Relaxed structures: GaAlAs2

In GaAlAs2, every As atom was replaced by P or Sb. Each began in the structure of GaAlAs2, and the atoms and the lattice relaxed within its symmetry.

GaAlAs2 (R3m), relaxed in LDA (CP2K):
{"group": "R3m", "cell": {"a": 3.98, "c": 38.958}, "sites": [["Al", "3a", 0, 0, 0.2502], ["Al", "3a", 0, 0, 0.5], ["As", "3a", 0, 0, 0.1875], ["As", "3a", 0, 0, 0.4375], ["As", "3a", 0, 0, 0.6875], ["As", "3a", 0, 0, 0.9375], ["Ga", "3a", 0, 0, 0.0001], ["Ga", "3a", 0, 0, 0.7499]]}

GaAlSb2 (R3m), relaxed in PBEsol (VASP):
{"group": "R3m", "cell": {"a": 4.346, "c": 42.49}, "sites": [["Al", "3a", 0, 0, 0.5003], ["Al", "3a", 0, 0, 0.7496], ["Ga", "3a", 0, 0, 0.2503], ["Ga", "3a", 0, 0, 0.9996], ["Sb", "3a", 0, 0, 0.062], ["Sb", "3a", 0, 0, 0.3125], ["Sb", "3a", 0, 0, 0.5631], ["Sb", "3a", 0, 0, 0.8125]]}

GaAlP2 (R3m), held on the lattice of GaAlAs2, relaxed in PBEsol (VASP):
{"group": "R3m", "cell": {"a": 4.012, "c": 39.273}, "sites": [["Al", "3a", 0, 0, 0.5001], ["Al", "3a", 0, 0, 0.7498], ["Ga", "3a", 0, 0, 0.2501], ["Ga", "3a", 0, 0, 0.9999], ["P", "3a", 0, 0, 0.0624], ["P", "3a", 0, 0, 0.3125], ["P", "3a", 0, 0, 0.5626], ["P", "3a", 0, 0, 0.8125]]}

GaAlP2 (R3m), held on the lattice of GaAlAs2, relaxed in LDA (CP2K):
{"group": "R3m", "cell": {"a": 3.98, "c": 38.959}, "sites": [["Al", "3a", 0, 0, 0.2502], ["Al", "3a", 0, 0, 0.4999], ["Ga", "3a", 0, 0, 0.0001], ["Ga", "3a", 0, 0, 0.7498], ["P", "3a", 0, 0, 0.1875], ["P", "3a", 0, 0, 0.4374], ["P", "3a", 0, 0, 0.6875], ["P", "3a", 0, 0, 0.9375]]}
